Relaxed structures: HgZnSeTe

In HgZnSeTe, every Zn atom was replaced by Mn or Cd. Each began in the structure of HgZnSeTe, and the atoms and the lattice relaxed within its symmetry.

HgZnSeTe (P3m1), relaxed in PW91+U (VASP):
{"group": "P3m1", "cell": {"a": 4.354, "c": 7.268}, "sites": [["Hg", "1b", "1/3", "2/3", 0.0233], ["Se", "1b", "1/3", "2/3", 0.3923], ["Te", "1c", "2/3", "1/3", 0.8506], ["Zn", "1c", "2/3", "1/3", 0.4837]]}

HgZnSeTe (P3m1), relaxed in LDA (SIESTA):
{"group": "P3m1", "cell": {"a": 4.246, "c": 6.964}, "sites": [["Hg", "1b", "1/3", "2/3", 0.0198], ["Se", "1b", "1/3", "2/3", 0.3931], ["Te", "1c", "2/3", "1/3", 0.8547], ["Zn", "1c", "2/3", "1/3", 0.4823]]}

HgMnSeTe (P3m1), spin-polarized, relaxed in PW91+U (VASP):
{"group": "P3m1", "cell": {"a": 4.496, "c": 7.278}, "sites": [["Hg", "1b", "1/3", "2/3", 0.0181], ["Mn", "1c", "2/3", "1/3", 0.4755], ["Se", "1b", "1/3", "2/3", 0.3924], ["Te", "1c", "2/3", "1/3", 0.864]]}

HgMnSeTe (P3m1), spin-polarized, relaxed in LDA (SIESTA):
{"group": "P3m1", "cell": {"a": 4.315, "c": 6.877}, "sites": [["Hg", "1b", "1/3", "2/3", 0.021], ["Mn", "1c", "2/3", "1/3", 0.4716], ["Se", "1b", "1/3", "2/3", 0.4005], ["Te", "1c", "2/3", "1/3", 0.857]]}

HgCdSeTe (P3m1), relaxed in PBEsol (GPAW):
{"group": "P3m1", "cell": {"a": 4.453, "c": 7.29}, "sites": [["Cd", "1c", "2/3", "1/3", 0.4839], ["Hg", "1b", "1/3", "2/3", 0.015], ["Se", "1b", "1/3", "2/3", 0.3806], ["Te", "1c", "2/3", "1/3", 0.8705]]}

HgCdSeTe (P3m1), relaxed in PW91+U (VASP):
{"group": "P3m1", "cell": {"a": 4.547, "c": 7.451}, "sites": [["Cd", "1c", "2/3", "1/3", 0.4842], ["Hg", "1b", "1/3", "2/3", 0.0147], ["Se", "1b", "1/3", "2/3", 0.3799], ["Te", "1c", "2/3", "1/3", 0.8712]]}

HgCdSeTe (P3m1), relaxed in r2SCAN (GPAW):
{"group": "P3m1", "cell": {"a": 4.495, "c": 7.355}, "sites": [["Cd", "1c", "2/3", "1/3", 0.4836], ["Hg", "1b", "1/3", "2/3", 0.0147], ["Se", "1b", "1/3", "2/3", 0.3809], ["Te", "1c", "2/3", "1/3", 0.8708]]}

HgCdSeTe (P3m1), relaxed in LDA (SIESTA):
{"group": "P3m1", "cell": {"a": 4.402, "c": 7.131}, "sites": [["Cd", "1c", "2/3", "1/3", 0.484], ["Hg", "1b", "1/3", "2/3", 0.0124], ["Se", "1b", "1/3", "2/3", 0.3804], ["Te", "1c", "2/3", "1/3", 0.8732]]}

HgCdSeTe (P3m1), held on the lattice of HgZnSeTe, relaxed in PBEsol (GPAW):
{"group": "P3m1", "cell": {"a": 4.274, "c": 7.144}, "sites": [["Cd", "1c", "2/3", "1/3", 0.4847], ["Hg", "1b", "1/3", "2/3", 0.02], ["Se", "1b", "1/3", "2/3", 0.3801], ["Te", "1c", "2/3", "1/3", 0.8652]]}

HgCdSeTe (P3m1), held on the lattice of HgZnSeTe, relaxed in PW91+U (VASP):
{"group": "P3m1", "cell": {"a": 4.354, "c": 7.269}, "sites": [["Cd", "1c", "2/3", "1/3", 0.4846], ["Hg", "1b", "1/3", "2/3", 0.0195], ["Se", "1b", "1/3", "2/3", 0.3797], ["Te", "1c", "2/3", "1/3", 0.8662]]}

HgCdSeTe (P3m1), held on the lattice of HgZnSeTe, relaxed in LDA (SIESTA):
{"group": "P3m1", "cell": {"a": 4.245, "c": 6.965}, "sites": [["Cd", "1c", "2/3", "1/3", 0.4833], ["Hg", "1b", "1/3", "2/3", 0.0165], ["Se", "1b", "1/3", "2/3", 0.3818], ["Te", "1c", "2/3", "1/3", 0.8684]]}
